Relaxed structures: TiRuCoGe

Films of TiRuCoGe with (110) faces were cut to different thicknesses. Each has the bulk's composition, and bare surfaces. The in-plane lattice was held at the bulk's, and all atoms relaxed.

The (110) surface of TiRuCoGe (F-43m), 4.2 Å film, spin-polarized, relaxed in PBEsol:
8
Lattice="5.9111 0 0 0 4.1797 0 0 0 15.0898" pbc="T T F"
Ge 5.851 2.09 6.433
Ti 3.014 2.09 6.516
Ru 1.365 0 6.579
Co 4.548 0 6.722
Co 1.592 2.09 8.368
Ru 4.321 2.09 8.511
Ti 0.058 0 8.574
Ge 2.895 0 8.657

The (110) surface of TiRuCoGe (F-43m), 6.3 Å film, spin-polarized, relaxed in PBEsol:
12
Lattice="5.9111 0 0 0 4.1797 0 0 0 17.1797" pbc="T T F"
Ge 5.861 2.09 6.394
Ti 2.961 2.09 6.492
Ru 1.419 0 6.601
Co 4.506 0 6.692
Ti 0.028 0 8.59
Ge 2.946 0 8.59
Co 1.546 2.09 8.59
Ru 4.408 2.09 8.59
Co 4.506 0 10.488
Ru 1.419 0 10.578
Ti 2.961 2.09 10.688
Ge 5.861 2.09 10.785

The (110) surface of TiRuCoGe (F-43m), 8.4 Å film, spin-polarized, relaxed in PBEsol:
16
Lattice="5.9111 0 0 0 4.1797 0 0 0 19.2695" pbc="T T F"
Ge 5.851 2.09 6.365
Ti 2.963 2.09 6.509
Ru 1.39 0 6.612
Co 4.502 0 6.712
Ti 0.028 0 8.596
Ge 2.955 0 8.559
Co 1.506 2.09 8.581
Ru 4.448 2.09 8.595
Ru 1.492 0 10.674
Co 4.462 0 10.689
Ge 0 2.09 10.71
Ti 2.984 2.09 10.673
Co 1.546 2.09 12.557
Ru 4.346 2.09 12.658
Ti 0.008 0 12.761
Ge 2.896 0 12.905
